Relaxed structures: LiCoAs

Films of LiCoAs with (001) faces were cut to different thicknesses. Each has the bulk's composition, and bare surfaces. Indices refer to the conventional cell of the ordered crystal (P4/nmm). The in-plane lattice was held at the bulk's, and all atoms relaxed.

LiCoAs (P4/nmm), relaxed in r2SCAN (VASP):
{"group": "P4/nmm", "origin": 2, "cell": {"a": 3.708, "c": 6.11}, "sites": [["As", "2c", 0.25, 0.25, 0.229], ["Co", "2a", 0.25, 0.75, 0], ["Li", "2c", 0.25, 0.25, 0.6693]]}

The (001) surface of LiCoAs (P4/nmm), 12.1 Å film, relaxed in r2SCAN (VASP):
12
Lattice="3.708 0 0 0 3.708 0 0 0 23.0825" pbc="T T F"
Li 0 1.854 6.566
As 1.854 0 7.091
Co 0 0 8.501
Co 1.854 1.854 8.501
As 0 1.854 9.891
Li 1.854 0 10.509
Li 0 1.854 12.574
As 1.854 0 13.192
Co 0 0 14.581
Co 1.854 1.854 14.581
As 0 1.854 15.991
Li 1.854 0 16.516

The (001) surface of LiCoAs (P4/nmm), 12.1 Å film, relaxed in PBEsol (Quantum ESPRESSO):
12
Lattice="3.6903 0 0 0 3.6903 0 0 0 23.0825" pbc="T T F"
Li 0 1.845 6.569
As 1.845 0 7.087
Co 0 0 8.508
Co 1.845 1.845 8.508
As 0 1.845 9.913
Li 1.845 0 10.502
Li 0 1.845 12.581
As 1.845 0 13.17
Co 0 0 14.574
Co 1.845 1.845 14.574
As 0 1.845 15.995
Li 1.845 0 16.514

The (001) surface of LiCoAs (P4/nmm), 18.2 Å film, relaxed in r2SCAN (VASP):
18
Lattice="3.708 0 0 0 3.708 0 0 0 29.1499" pbc="T T F"
Li 0 1.854 6.551
As 1.854 0 7.072
Co 0 0 8.481
Co 1.854 1.854 8.481
As 0 1.854 9.872
Li 1.854 0 10.492
Li 0 1.854 12.533
As 1.854 0 13.179
Co 0 0 14.575
Co 1.854 1.854 14.575
As 0 1.854 15.971
Li 1.854 0 16.617
Li 0 1.854 18.658
As 1.854 0 19.278
Co 0 0 20.669
Co 1.854 1.854 20.669
As 0 1.854 22.078
Li 1.854 0 22.599

The (001) surface of LiCoAs (P4/nmm), 18.2 Å film, relaxed in PBEsol (Quantum ESPRESSO):
18
Lattice="3.6903 0 0 0 3.6903 0 0 0 29.1499" pbc="T T F"
Li 0 1.845 6.555
As 1.845 0 7.079
Co 0 0 8.499
Co 1.845 1.845 8.499
As 0 1.845 9.906
Li 1.845 0 10.501
Li 0 1.845 12.575
As 1.845 0 13.166
Co 0 0 14.575
Co 1.845 1.845 14.575
As 0 1.845 15.984
Li 1.845 0 16.575
Li 0 1.845 18.649
As 1.845 0 19.244
Co 0 0 20.651
Co 1.845 1.845 20.651
As 0 1.845 22.071
Li 1.845 0 22.595
